Relaxed structures: In2GaAl2P5

In In2GaAl2P5, every P atom was replaced by N, As or Sb. Each began in the structure of In2GaAl2P5, and the atoms and the lattice relaxed within its symmetry.

In2GaAl2P5 (I-4m2), relaxed in r2SCAN+D3(BJ):
{"group": "I-4m2", "cell": {"a": 3.966, "c": 28.163}, "sites": [["Al", "4e", 0, 0, 0.203], ["Ga", "2a", 0, 0, 0], ["In", "4e", 0, 0, 0.3985], ["P", "2d", 0, 0.5, 0.75], ["P", "4f", 0, 0.5, 0.1568], ["P", "4f", 0, 0.5, 0.5464]]}

In2GaAl2N5 (I-4m2), relaxed in r2SCAN:
{"group": "I-4m2", "cell": {"a": 3.273, "c": 23.341}, "sites": [["Al", "4e", 0, 0, 0.2066], ["Ga", "2a", 0, 0, 0], ["In", "4e", 0, 0, 0.395], ["N", "2d", 0, 0.5, 0.75], ["N", "4f", 0, 0.5, 0.164], ["N", "4f", 0, 0.5, 0.5463]]}

In2GaAl2N5 (I-4m2), relaxed in PBEsol:
{"group": "I-4m2", "cell": {"a": 3.277, "c": 23.265}, "sites": [["Al", "4e", 0, 0, 0.2065], ["Ga", "2a", 0, 0, 0], ["In", "4e", 0, 0, 0.3951], ["N", "2d", 0, 0.5, 0.75], ["N", "4f", 0, 0.5, 0.1638], ["N", "4f", 0, 0.5, 0.5463]]}

In2GaAl2N5 (I-4m2), relaxed in r2SCAN+D3(BJ):
{"group": "I-4m2", "cell": {"a": 3.264, "c": 23.269}, "sites": [["Al", "4e", 0, 0, 0.2066], ["Ga", "2a", 0, 0, 0], ["In", "4e", 0, 0, 0.395], ["N", "2d", 0, 0.5, 0.75], ["N", "4f", 0, 0.5, 0.1641], ["N", "4f", 0, 0.5, 0.5463]]}

In2GaAl2As5 (I-4m2), relaxed in PBEsol:
{"group": "I-4m2", "cell": {"a": 4.125, "c": 29.171}, "sites": [["Al", "4e", 0, 0, 0.2028], ["As", "2d", 0, 0.5, 0.75], ["As", "4f", 0, 0.5, 0.1563], ["As", "4f", 0, 0.5, 0.5467], ["Ga", "2a", 0, 0, 0], ["In", "4e", 0, 0, 0.3985]]}

In2GaAl2As5 (I-4m2), relaxed in r2SCAN+D3(BJ):
{"group": "I-4m2", "cell": {"a": 4.109, "c": 29.149}, "sites": [["Al", "4e", 0, 0, 0.2029], ["As", "2d", 0, 0.5, 0.75], ["As", "4f", 0, 0.5, 0.1566], ["As", "4f", 0, 0.5, 0.5467], ["Ga", "2a", 0, 0, 0], ["In", "4e", 0, 0, 0.3985]]}

In2GaAl2Sb5 (I-4m2), relaxed in PBEsol:
{"group": "I-4m2", "cell": {"a": 4.45, "c": 31.419}, "sites": [["Al", "4e", 0, 0, 0.2021], ["Ga", "2a", 0, 0, 0], ["In", "4e", 0, 0, 0.3992], ["Sb", "2d", 0, 0.5, 0.75], ["Sb", "4f", 0, 0.5, 0.1548], ["Sb", "4f", 0, 0.5, 0.547]]}

In2GaAl2Sb5 (I-4m2), relaxed in r2SCAN+D3(BJ):
{"group": "I-4m2", "cell": {"a": 4.443, "c": 31.454}, "sites": [["Al", "4e", 0, 0, 0.2022], ["Ga", "2a", 0, 0, 0], ["In", "4e", 0, 0, 0.3991], ["Sb", "2d", 0, 0.5, 0.75], ["Sb", "4f", 0, 0.5, 0.155], ["Sb", "4f", 0, 0.5, 0.5469]]}

In2GaAl2As5 (I-4m2), held on the lattice of In2GaAl2P5, relaxed in r2SCAN:
{"group": "I-4m2", "cell": {"a": 3.983, "c": 28.286}, "sites": [["Al", "4e", 0, 0, 0.203], ["As", "2d", 0, 0.5, 0.75], ["As", "4f", 0, 0.5, 0.1568], ["As", "4f", 0, 0.5, 0.5464], ["Ga", "2a", 0, 0, 0], ["In", "4e", 0, 0, 0.3984]]}

In2GaAl2As5 (I-4m2), held on the lattice of In2GaAl2P5, relaxed in PBEsol:
{"group": "I-4m2", "cell": {"a": 3.974, "c": 28.151}, "sites": [["Al", "4e", 0, 0, 0.2029], ["As", "2d", 0, 0.5, 0.75], ["As", "4f", 0, 0.5, 0.1566], ["As", "4f", 0, 0.5, 0.5464], ["Ga", "2a", 0, 0, 0], ["In", "4e", 0, 0, 0.3985]]}

In2GaAl2As5 (I-4m2), held on the lattice of In2GaAl2P5, relaxed in r2SCAN+D3(BJ):
{"group": "I-4m2", "cell": {"a": 3.966, "c": 28.163}, "sites": [["Al", "4e", 0, 0, 0.203], ["As", "2d", 0, 0.5, 0.75], ["As", "4f", 0, 0.5, 0.1569], ["As", "4f", 0, 0.5, 0.5464], ["Ga", "2a", 0, 0, 0], ["In", "4e", 0, 0, 0.3984]]}
